Monoclinic Co2CuAl3 from first principles

The starting structure is that of Al (Fm-3m), with 1/6 of the Al replaced by Cu and 1/3 of the Al replaced by Co in one ordered arrangement.

PBE: plane-wave DFT (VASP), gave the structure
PET-OMat-S: machine-learned potential, relaxed for itself
r2SCAN: meta-GGA DFT (VASP), at the PBE geometry

Computing times, on virtual CPUs of a shared server
Method | k-points | One run
PBE (VASP) | 14×8×14 | 3.4 min on 12 CPUs
r2SCAN (VASP) | 14×8×14 | 18 min on 16 CPUs
PET-OMat-S | n/a | under 1 s on 1 CPU
One run is the wall time to compute the 6-atom cell from scratch, at fixed geometry with those k-points, plus any analysis of its bands, orbitals and charges, which differs between methods.

The density of states is a broadened average over interpolated bands, and can be 20% or more from the value at the Fermi level itself. Bulk Co2CuAl3 was computed with parallel spins. At its relaxed geometry under PBE, one antiparallel start ends about 20 meV per magnetic atom higher, and no other order was tried. The k-mesh alone can make changes of about 3% in the density of states, so its trend here is hardly resolved.

Property | PBE | PET-OMat-S | r2SCAN
Formation energy (eV/atom) | −0.215 | −0.220 | n/a
Spin moment per atom (μB) | 0.18 | n/a | 0.36
Volume per atom (Å³) | 12.74 | 12.73 | n/a
Bulk modulus (GPa) | n/a | 132 | n/a
Density of states at E_F (states/eV per atom) | 0.62 | n/a | 0.60

It has no band gap in PBE, and the states at the Fermi level are mainly Co d. The force field EAM disagrees on the volume per atom, giving 13.92 Å³.

At 0 K, PET-OMat-S finds no imaginary vibration in a supercell of 48 atoms.

data_Co2CuAl3
_symmetry_space_group_name_H-M 'C2/m'
_symmetry_Int_Tables_number 12
_cell_length_a 11.112
_cell_length_b 2.739
_cell_length_c 5.063
_cell_angle_alpha 90
_cell_angle_beta 97.01
_cell_angle_gamma 90
loop_
_atom_site_label
_atom_site_fract_x
_atom_site_fract_y
_atom_site_fract_z
Al1 0.1739 0 0.3261
Al2 0 0.5 0
Co1 0.8343 0 0.1643
Cu1 0 0.5 0.5